Relaxed structures: TaWS4

Sheets with different numbers of (100) layers were taken from layered TaWS4, stacked as in the bulk. Indices refer to the conventional cell of the ordered crystal (Cm). On the hexagonal axes of the simpler crystal in which Ta and W aren't told apart, (100) is of the type {0001}. Each sheet stands free in vacuum, and its atoms and in-plane lattice relaxed.

TaWS4 (Cm), relaxed in r2SCAN+rVV10 (our DFT code):
{"group": "Cm", "cell": {"a": 12.345, "b": 3.254, "c": 5.648, "beta": 98.86}, "sites": [["S", "2a", 0.1265, 0, 0.7051], ["S", "2a", 0.1291, 0.5, 0.2138], ["S", "2a", 0.373, 0, 0.1275], ["S", "2a", 0.3756, 0.5, 0.6206], ["Ta", "2a", 0.0009, 0, 0.0048], ["W", "2a", 0.001, 0.5, 0.4969]]}

TaWS4 (Cm), relaxed in rev-vdW-DF2 (CP2K):
{"group": "Cm", "cell": {"a": 12.211, "b": 3.248, "c": 5.636, "beta": 98.95}, "sites": [["S", "2a", 0.1272, 0, 0.3801], ["S", "2a", 0.1292, 0.5, 0.8735], ["S", "2a", 0.3686, 0, 0.7855], ["S", "2a", 0.3706, 0.5, 0.2937], ["Ta", "2a", 0.4991, 0.5, 0.9963], ["W", "2a", 0.4991, 0, 0.5023]]}

A sheet of TaWS4 (Cm), 1 layer, relaxed in r2SCAN+rVV10 (our DFT code):
6
Lattice="5.6536 0 0 0 3.2569 0 0 0 16.143" pbc="T T F"
S 3.745 0 6.541
S 0.963 1.628 6.511
Ta 0.026 0 8.07
W 2.808 1.628 8.07
S 3.745 0 9.6
S 0.963 1.628 9.63

A sheet of TaWS4 (Cm), 1 layer, relaxed in rev-vdW-DF2 (CP2K):
6
Lattice="5.6423 0 0 0 3.2514 0 0 0 16.143" pbc="T T F"
S 3.738 0 6.523
S 0.961 1.626 6.5
Ta 0.02 0 8.07
W 2.807 1.626 8.07
S 3.738 0 9.618
S 0.961 1.626 9.641

A sheet of TaWS4 (Cm), 2 layers, relaxed in r2SCAN+rVV10 (our DFT code):
12
Lattice="5.6515 0 0 0 3.2551 0 0 0 22.0608" pbc="T T F"
S 3.744 0 6.444
S 0.967 1.628 6.413
Ta 0.027 0 7.973
W 2.81 1.628 7.978
S 3.748 0 9.505
S 0.964 1.628 9.532
S 0.007 0 12.527
S 2.792 1.628 12.554
W 1.853 0 14.08
Ta 4.723 1.628 14.085
S 0.011 0 15.647
S 2.788 1.628 15.615

A sheet of TaWS4 (Cm), 2 layers, relaxed in rev-vdW-DF2 (CP2K):
12
Lattice="5.6399 0 0 0 3.2498 0 0 0 22.0608" pbc="T T F"
S 0.963 1.625 6.439
S 3.736 0 6.464
Ta 0.02 0 8.011
W 2.808 1.625 8.016
S 3.74 0 9.559
S 0.961 1.625 9.58
S 0.008 0 12.479
S 2.788 1.625 12.5
W 1.855 0 14.041
Ta 4.709 1.625 14.046
S 0.011 0 15.621
S 2.784 1.625 15.595

A sheet of TaWS4 (Cm), 3 layers, relaxed in PBE+D3(BJ) (our DFT code):
18
Lattice="5.6194 0 0 0 3.2374 0 0 0 27.9787" pbc="T T F"
S 3.719 0 6.507
S 0.961 1.619 6.479
Ta 0.019 0 8.055
W 2.797 1.619 8.062
S 3.725 0 9.603
S 0.957 1.619 9.625
S 0.012 0 12.421
S 2.776 1.619 12.444
W 1.851 0 13.988
Ta 4.69 1.619 13.988
S 2.776 1.619 15.535
S 0.013 0 15.56
S 1.833 0 18.373
S 4.684 1.619 18.351
Ta 3.746 0 19.919
W 0.904 1.619 19.911
S 1.827 0 21.468
S 4.689 1.619 21.498

A sheet of TaWS4 (Cm), 3 layers, relaxed in r2SCAN+rVV10 (our DFT code):
18
Lattice="5.6504 0 0 0 3.2549 0 0 0 27.9787" pbc="T T F"
S 0.967 1.627 6.321
S 3.744 0 6.352
Ta 0.028 0 7.882
W 2.81 1.627 7.887
S 3.748 0 9.414
S 0.964 1.627 9.441
S 0.011 0 12.43
S 2.792 1.627 12.458
W 1.856 0 13.988
Ta 4.723 1.627 13.988
S 0.012 0 15.549
S 2.792 1.627 15.519
S 4.706 1.627 18.535
S 1.84 0 18.563
Ta 3.771 0 20.093
W 0.901 1.627 20.088
S 1.836 0 21.624
S 4.709 1.627 21.657

A sheet of TaWS4 (Cm), 3 layers, relaxed in rev-vdW-DF2 (CP2K):
18
Lattice="5.6391 0 0 0 3.2493 0 0 0 27.9787" pbc="T T F"
S 3.738 0 6.406
S 0.966 1.625 6.38
Ta 0.023 0 7.953
W 2.809 1.625 7.959
S 3.742 0 9.501
S 0.963 1.625 9.522
S 0.012 0 12.42
S 2.79 1.625 12.442
W 1.859 0 13.987
Ta 4.71 1.625 13.987
S 2.79 1.625 15.536
S 0.013 0 15.559
S 1.835 0 18.476
S 4.693 1.625 18.454
Ta 3.754 0 20.021
W 0.901 1.625 20.016
S 1.83 0 21.57
S 4.697 1.625 21.597
